Monoclinic SnPbGe10 from first principles

SnPbGe10 was built from SnGe5 (P3m1; itself made from Ge by substitution) by replacing 50% of the Sn by Pb in an ordered pattern.

The DFT code relaxed the cell in r2SCAN, with the DFT code's soft PAW datasets, plane waves to 500 eV, Gaussian smearing of 0.1 eV. A copy was also relaxed with PBEsol and the machine-learned potential MACE-MPA-0.

Computing times, on virtual CPUs of a shared AMD EPYC server
Method | k-points | One run
r2SCAN | 7×7×7 | 4.2 min on 2 CPUs
PBEsol | 7×7×7 | 3.4 min on 2 CPUs
r2SCAN+rVV10+SOC | 7×7×7 | 4.1 min on 12 CPUs
HSE06 | 7×7×7 | 1.8 min on 16 CPUs
MACE-MPA-0 | n/a | under 1 s on 1 CPU
One run is the wall time to compute the 12-atom cell from scratch, at fixed geometry with those k-points, plus any analysis of its bands, orbitals and charges, which differs between methods.

The density of states is a broadened average over interpolated bands, and can be 20% or more from the value at the Fermi level itself.

data_SnPbGe10
_symmetry_space_group_name_H-M 'Cm'
_symmetry_Int_Tables_number 8
_cell_length_a 21.622
_cell_length_b 4.145
_cell_length_c 7.18
_cell_angle_alpha 90
_cell_angle_beta 109.38
_cell_angle_gamma 90
loop_
_atom_site_label
_atom_site_fract_x
_atom_site_fract_y
_atom_site_fract_z
Ge1 0.994 0 0.9944
Ge2 0.4909 0 0.4905
Ge3 0.9544 0 0.6223
Ge4 0.4544 0 0.1197
Ge5 0.8336 0 0.5009
Ge6 0.333 0 0.9989
Ge7 0.2953 0 0.6276
Ge8 0.7953 0 0.1294
Ge9 0.1755 0 0.5036
Ge10 0.6749 0 0.0132
Pb1 0.6237 0 0.6245
Sn1 0.1249 0 0.1248

Property | r2SCAN | PBEsol | MACE-MPA-0
Formation energy (eV/atom) | 0.093 | 0.095 | 0.083
Volume per atom (Å³) | 25.29 | 25.22 | 25.66
Bulk modulus (GPa) | n/a | 58 | 60
Density of states within 0.4 eV of E_F (states/eV per atom) | 0.08 | 0.12 | n/a
Shear modulus (GPa) | n/a | 33 | 28
Debye temperature from elasticity (K) | n/a | 268 | 250

It has no band gap in r2SCAN, and the states at the Fermi level are mainly Ge p and Ge s. It has none in HSE06 either.

At 0 K, r2SCAN finds no imaginary vibration at the zone centre. In r2SCAN it is unstable against its elements.